Relaxed structures: Pt2CuZn

One point defect at a time was put into Pt2CuZn: Cu vacancy; Zn vacancy; Pt vacancy. The perfect cell has 36 atoms. Its lattice was held, and the atoms relaxed.

A neutral Cu vacancy in Pt2CuZn (R-3m), 36-atom cell, relaxed in r2SCAN:
{"group": "C2/m", "cell": {"a": 14.494, "b": 8.368, "c": 8.493, "beta": 100.93}, "sites": [["Cu", "4g", 0, 0.3329, 0], ["Cu", "4i", 0.1666, 0.5, 0.9995], ["Cu", "8j", 0.1666, 0.167, 0.9999], ["Pt", "4i", 0.0815, 0, 0.7496], ["Pt", "4i", 0.0833, 0.5, 0.2499], ["Pt", "4i", 0.2492, 0, 0.2506], ["Pt", "8j", 0.0828, 0.1642, 0.2504], ["Pt", "8j", 0.0829, 0.3322, 0.7492], ["Pt", "8j", 0.2498, 0.167, 0.7491], ["Zn", "2d", 0, 0.5, 0.5], ["Zn", "4h", 0, 0.1673, 0.5], ["Zn", "4i", 0.1668, 0, 0.5017], ["Zn", "8j", 0.1664, 0.3334, 0.4989]]}

A neutral Cu vacancy in Pt2CuZn (R-3m), 36-atom cell, relaxed in PBEsol (doubtful: it relaxed to a cell whose proportions differ from the given one's by over 8%):
{"group": "C2/m", "cell": {"a": 14.358, "b": 8.29, "c": 8.512, "beta": 100.8}, "sites": [["Cu", "4g", 0, 0.3333, 0], ["Cu", "4i", 0.1666, 0.5, 0.9995], ["Cu", "8j", 0.1668, 0.1671, 0.9999], ["Pt", "4i", 0.0818, 0, 0.751], ["Pt", "4i", 0.0832, 0.5, 0.2495], ["Pt", "4i", 0.2492, 0, 0.2501], ["Pt", "8j", 0.0826, 0.1643, 0.249], ["Pt", "8j", 0.083, 0.3322, 0.7497], ["Pt", "8j", 0.2499, 0.1669, 0.7497], ["Zn", "2d", 0, 0.5, 0.5], ["Zn", "4h", 0, 0.167, 0.5], ["Zn", "4i", 0.1667, 0, 0.5014], ["Zn", "8j", 0.1664, 0.3333, 0.4989]]}

A neutral Zn vacancy in Pt2CuZn (R-3m), 36-atom cell, relaxed in r2SCAN:
{"group": "C2/m", "cell": {"a": 14.494, "b": 8.368, "c": 8.493, "beta": 100.93}, "sites": [["Cu", "2a", 0, 0, 0], ["Cu", "4g", 0, 0.3302, 0], ["Cu", "4i", 0.1689, 0.5, 0.0031], ["Cu", "8j", 0.167, 0.1649, 0.9996], ["Pt", "4i", 0.0813, 0.5, 0.2479], ["Pt", "4i", 0.0825, 0, 0.7449], ["Pt", "4i", 0.2487, 0.5, 0.7479], ["Pt", "8j", 0.0828, 0.336, 0.752], ["Pt", "8j", 0.0832, 0.168, 0.2524], ["Pt", "8j", 0.2495, 0.1674, 0.745], ["Zn", "4h", 0, 0.178, 0.5], ["Zn", "4i", 0.1667, 0, 0.4984], ["Zn", "8j", 0.161, 0.3392, 0.4999]]}

A neutral Zn vacancy in Pt2CuZn (R-3m), 36-atom cell, relaxed in PBEsol (doubtful: it relaxed to a cell whose proportions differ from the given one's by over 8%):
{"group": "C2/m", "cell": {"a": 14.358, "b": 8.29, "c": 8.512, "beta": 100.8}, "sites": [["Cu", "2a", 0, 0, 0], ["Cu", "4g", 0, 0.331, 0], ["Cu", "4i", 0.1685, 0.5, 0.0027], ["Cu", "8j", 0.167, 0.1654, 0.9997], ["Pt", "4i", 0.0814, 0.5, 0.2479], ["Pt", "4i", 0.0827, 0, 0.7459], ["Pt", "4i", 0.2489, 0.5, 0.7487], ["Pt", "8j", 0.0829, 0.3358, 0.7522], ["Pt", "8j", 0.0831, 0.1679, 0.2514], ["Pt", "8j", 0.2496, 0.1672, 0.746], ["Zn", "4h", 0, 0.1774, 0.5], ["Zn", "4i", 0.1666, 0, 0.4983], ["Zn", "8j", 0.1613, 0.3389, 0.4999]]}

A neutral Pt vacancy in Pt2CuZn (R-3m), 36-atom cell, relaxed in r2SCAN:
35
Lattice="4.1841 -7.2471 0 4.1841 7.2471 0 -1.3947 0.8052 8.339" pbc="T T T"
Pt 4.184 -4.022 2.102
Pt 2.791 -1.612 2.092
Pt 5.576 -1.613 2.102
Pt 1.389 0.798 2.102
Pt 4.179 0.802 2.083
Pt 6.983 0.8 2.09
Pt 2.79 3.221 2.096
Pt 5.579 3.227 2.083
Pt 4.187 5.645 2.102
Zn 2.782 -3.217 4.191
Zn 1.367 -0.789 4.226
Zn 4.177 -0.801 4.191
Zn 0.003 1.572 4.218
Zn 2.775 1.598 4.182
Zn 5.59 1.604 4.156
Zn 1.398 4.024 4.192
Zn 4.188 4.045 4.182
Zn 2.825 6.458 4.218
Pt 2.81 -4.874 6.226
Pt 5.626 0.003 6.226
Pt 1.373 2.378 6.241
Pt 4.186 2.415 6.238
Pt 2.811 4.869 6.241
Pt 1.37 -2.374 6.253
Pt 4.185 -2.416 6.268
Pt 2.741 0 6.253
Cu 1.41 -4.032 8.324
Cu 2.767 -1.598 8.334
Cu -0.01 -1.529 8.289
Cu -1.334 0.77 8.281
Cu 1.319 0.773 8.289
Cu 4.197 0.795 8.324
Cu -0.007 3.178 8.331
Cu 2.781 3.226 8.321
Cu 1.429 5.665 8.331

A neutral Pt vacancy in Pt2CuZn (R-3m), 36-atom cell, relaxed in PBEsol (doubtful: it relaxed to a cell whose proportions differ from the given one's by over 8%):
35
Lattice="4.1449 -7.1792 0 4.1449 7.1792 0 -1.3816 0.7977 8.3615" pbc="T T T"
Pt 4.145 -3.985 2.102
Pt 2.764 -1.596 2.09
Pt 5.524 -1.597 2.102
Pt 1.376 0.792 2.099
Pt 4.14 0.796 2.083
Pt 6.916 0.793 2.091
Pt 2.763 3.191 2.097
Pt 5.526 3.196 2.083
Pt 4.148 5.592 2.099
Zn 2.757 -3.187 4.201
Zn 1.355 -0.782 4.236
Zn 4.139 -0.794 4.201
Zn 0.003 1.558 4.23
Zn 2.751 1.584 4.193
Zn 5.536 1.59 4.17
Zn 1.385 3.987 4.204
Zn 4.148 4.005 4.193
Zn 2.797 6.398 4.23
Pt 2.782 -4.825 6.251
Pt 1.36 -2.355 6.274
Pt 4.146 -2.394 6.288
Pt 2.72 0 6.274
Pt 5.57 0.003 6.251
Pt 1.362 2.358 6.264
Pt 4.147 2.392 6.263
Pt 2.784 4.821 6.264
Cu 1.396 -3.992 8.348
Cu -0.008 -1.523 8.312
Cu -1.327 0.766 8.306
Cu 1.316 0.768 8.312
Cu 4.155 0.787 8.348
Cu 2.755 3.195 8.344
Cu 2.746 -1.585 8.356
Cu -0.006 3.156 8.354
Cu 1.409 5.607 8.354
